Relaxed structures: VGe2Sb

Films of VGe2Sb with (11-20) faces were cut to different thicknesses. Each has the bulk's composition, and bare surfaces. Indices refer to the conventional cell of the ordered crystal (R3m). The in-plane lattice was held at the bulk's, and all atoms relaxed.

VGe2Sb (R3m), relaxed in LDA (SIESTA):
{"group": "R3m", "cell": {"a": 3.632, "c": 20.111}, "sites": [["Ge", "3a", 0, 0, 0.0885], ["Ge", "3a", 0, 0, 0.6833], ["Sb", "3a", 0, 0, 0.5304], ["V", "3a", 0, 0, 0.9478]]}

The (11-20) surface of VGe2Sb (R3m), 3.6 Å film, relaxed in PBEsol (GPAW):
8
Lattice="7.0223 0.0006 0 -1.8822 6.0081 0 0 0 14.8179" pbc="T T F"
Ge 0.408 3.475 5.971
Ge 0.309 1.02 6.446
Sb 3.001 3.512 6.672
V 5.277 2.509 7.009
V 4.336 5.513 7.809
Sb 3.943 0.508 8.146
Ge -0.632 4.024 8.372
Ge 1.349 0.471 8.847

The (11-20) surface of VGe2Sb (R3m), 3.6 Å film, relaxed in r2SCAN (VASP):
8
Lattice="7.0994 -0.0135 0 -1.915 6.1128 0 0 0 14.8179" pbc="T T F"
Ge 0.434 3.477 5.937
Ge 0.279 1.073 6.518
Sb 3.047 3.586 6.649
V 5.313 2.537 7.024
V 4.355 5.594 7.793
Sb 4.005 0.529 8.168
Ge -0.678 4.13 8.3
Ge 1.391 0.421 8.88

The (11-20) surface of VGe2Sb (R3m), 3.6 Å film, relaxed in LDA (SIESTA):
8
Lattice="7.0249 0.0033 0 -1.8806 6.003 0 0 0 14.8179" pbc="T T F"
Ge 0.401 3.464 5.986
Ge 0.294 1.001 6.426
Sb 3.024 3.532 6.644
V 5.284 2.514 7.007
V 4.344 5.516 7.811
Sb 3.964 0.53 8.174
Ge -0.647 4.002 8.392
Ge 1.341 0.463 8.832

The (11-20) surface of VGe2Sb (R3m), 5.5 Å film, relaxed in PBEsol (GPAW):
12
Lattice="7.0223 0.0006 0 -1.8822 6.0081 0 0 0 16.6359" pbc="T T F"
Ge 0.368 1.067 6.104
Sb 3.295 0.347 6.165
Ge 0.911 3.579 6.699
V 5.27 2.019 7.176
V 6.17 0.259 8.318
Ge 1.718 0.506 8.318
Sb 3.184 3.615 8.318
Ge -0.949 4.129 8.318
V 5.27 2.019 9.46
Ge 0.911 3.579 9.937
Sb 3.295 0.347 10.471
Ge 0.368 1.067 10.532

The (11-20) surface of VGe2Sb (R3m), 5.5 Å film, relaxed in r2SCAN (VASP):
12
Lattice="7.0994 -0.0135 0 -1.915 6.1128 0 0 0 16.6359" pbc="T T F"
Sb 3.224 0.355 6.103
Ge 0.393 1.169 6.125
Ge 0.972 3.675 6.687
V 5.291 1.991 7.177
V 6.269 0.286 8.318
Ge 1.715 0.368 8.318
Sb 3.25 3.728 8.318
Ge -0.903 4.09 8.318
V 5.291 1.991 9.459
Ge 0.972 3.675 9.949
Sb 3.224 0.355 10.533
Ge 0.393 1.169 10.511

The (11-20) surface of VGe2Sb (R3m), 5.5 Å film, relaxed in LDA (SIESTA):
12
Lattice="7.0249 0.0033 0 -1.8806 6.003 0 0 0 16.6359" pbc="T T F"
Ge 0.362 1.076 6.11
Sb 3.294 0.355 6.159
Ge 0.923 3.578 6.687
V 5.265 2.005 7.202
V 6.172 0.278 8.318
Ge 1.704 0.478 8.318
Sb 3.194 3.641 8.318
Ge -0.929 4.104 8.318
V 5.265 2.005 9.434
Ge 0.923 3.578 9.949
Sb 3.294 0.355 10.477
Ge 0.362 1.076 10.526
